Relaxed structures: Ta2Mo

Films of Ta2Mo with (110) faces were cut to different thicknesses. Each has the bulk's composition, and bare surfaces. The in-plane lattice was held at the bulk's, and all atoms relaxed.

Ta2Mo (I4/mmm), relaxed in r2SCAN:
{"group": "I4/mmm", "cell": {"a": 3.23, "c": 9.84}, "sites": [["Mo", "2a", 0, 0, 0], ["Ta", "4e", 0, 0, 0.3409]]}

Ta2Mo (I4/mmm), relaxed in PBEsol:
{"group": "I4/mmm", "cell": {"a": 3.208, "c": 9.766}, "sites": [["Mo", "2a", 0, 0, 0], ["Ta", "4e", 0, 0, 0.3401]]}

The (110) surface of Ta2Mo (I4/mmm), 4.5 Å film, relaxed in r2SCAN:
6
Lattice="4.5676 0 0 -2.2838 4.9197 0 0 0 15.2688" pbc="T T F"
Mo 2.284 0 6.556
Ta 0 1.537 6.614
Ta 2.284 3.382 6.614
Mo 0 0 8.713
Ta 2.284 1.537 8.655
Ta 0 3.382 8.655

The (110) surface of Ta2Mo (I4/mmm), 4.5 Å film, relaxed in PBEsol:
6
Lattice="4.5365 0 0 -2.2682 4.8833 0 0 0 15.2688" pbc="T T F"
Mo 2.268 0 6.579
Ta 0 1.539 6.605
Ta 2.268 3.344 6.605
Mo 0 0 8.69
Ta 2.268 1.539 8.664
Ta 0 3.344 8.664

The (110) surface of Ta2Mo (I4/mmm), 6.8 Å film, relaxed in r2SCAN:
9
Lattice="4.5676 0 0 -2.2838 4.9197 0 0 0 17.5376" pbc="T T F"
Mo 2.284 0 6.529
Ta 0 1.552 6.556
Ta 2.284 3.367 6.556
Mo 0 0 8.769
Ta 2.284 1.578 8.769
Ta 0 3.342 8.769
Mo 2.284 0 11.009
Ta 0 1.552 10.981
Ta 2.284 3.367 10.981

The (110) surface of Ta2Mo (I4/mmm), 6.8 Å film, relaxed in PBEsol:
9
Lattice="4.5365 0 0 -2.2682 4.8833 0 0 0 17.5376" pbc="T T F"
Mo 2.268 0 6.552
Ta 0 1.552 6.559
Ta 2.268 3.331 6.559
Mo 0 0 8.769
Ta 2.268 1.571 8.769
Ta 0 3.313 8.769
Mo 2.268 0 10.985
Ta 0 1.552 10.978
Ta 2.268 3.331 10.978

The (110) surface of Ta2Mo (I4/mmm), 9.1 Å film, relaxed in r2SCAN:
12
Lattice="4.5676 0 0 -2.2838 4.9197 0 0 0 19.8064" pbc="T T F"
Mo 2.284 0 6.532
Ta 0 1.541 6.589
Ta 2.284 3.379 6.589
Ta 2.284 1.581 8.75
Ta 0 3.339 8.75
Mo 0 0 8.758
Mo 2.284 0 11.048
Ta 0 1.581 11.057
Ta 2.284 3.339 11.057
Ta 2.284 1.541 13.218
Ta 0 3.379 13.218
Mo 0 0 13.274

The (110) surface of Ta2Mo (I4/mmm), 9.1 Å film, relaxed in PBEsol:
12
Lattice="4.5365 0 0 -2.2682 4.8833 0 0 0 19.8064" pbc="T T F"
Mo 2.268 0 6.561
Ta 0 1.541 6.595
Ta 2.268 3.342 6.595
Mo 0 0 8.764
Ta 2.268 1.572 8.758
Ta 0 3.311 8.758
Mo 2.268 0 11.042
Ta 0 1.572 11.049
Ta 2.268 3.311 11.049
Mo 0 0 13.245
Ta 2.268 1.541 13.211
Ta 0 3.342 13.211

The (110) surface of Ta2Mo (I4/mmm), 11.3 Å film, relaxed in r2SCAN:
15
Lattice="4.5676 0 0 -2.2838 4.9197 0 0 0 22.0752" pbc="T T F"
Mo 2.284 0 6.506
Ta 0 1.536 6.57
Ta 2.284 3.383 6.57
Mo 0 0 8.745
Ta 2.284 1.575 8.752
Ta 0 3.345 8.752
Mo 2.284 0 11.038
Ta 0 1.571 11.038
Ta 2.284 3.349 11.038
Mo 0 0 13.33
Ta 2.284 1.575 13.323
Ta 0 3.345 13.323
Ta 0 1.536 15.505
Ta 2.284 3.383 15.505
Mo 2.284 0 15.569

The (110) surface of Ta2Mo (I4/mmm), 11.3 Å film, relaxed in PBEsol:
15
Lattice="4.5365 0 0 -2.2682 4.8833 0 0 0 22.0752" pbc="T T F"
Mo 2.268 0 6.544
Ta 0 1.539 6.585
Ta 2.268 3.345 6.585
Mo 0 0 8.758
Ta 2.268 1.569 8.768
Ta 0 3.314 8.768
Mo 2.268 0 11.038
Ta 0 1.563 11.038
Ta 2.268 3.32 11.038
Mo 0 0 13.317
Ta 2.268 1.569 13.307
Ta 0 3.314 13.307
Mo 2.268 0 15.531
Ta 0 1.539 15.49
Ta 2.268 3.345 15.49
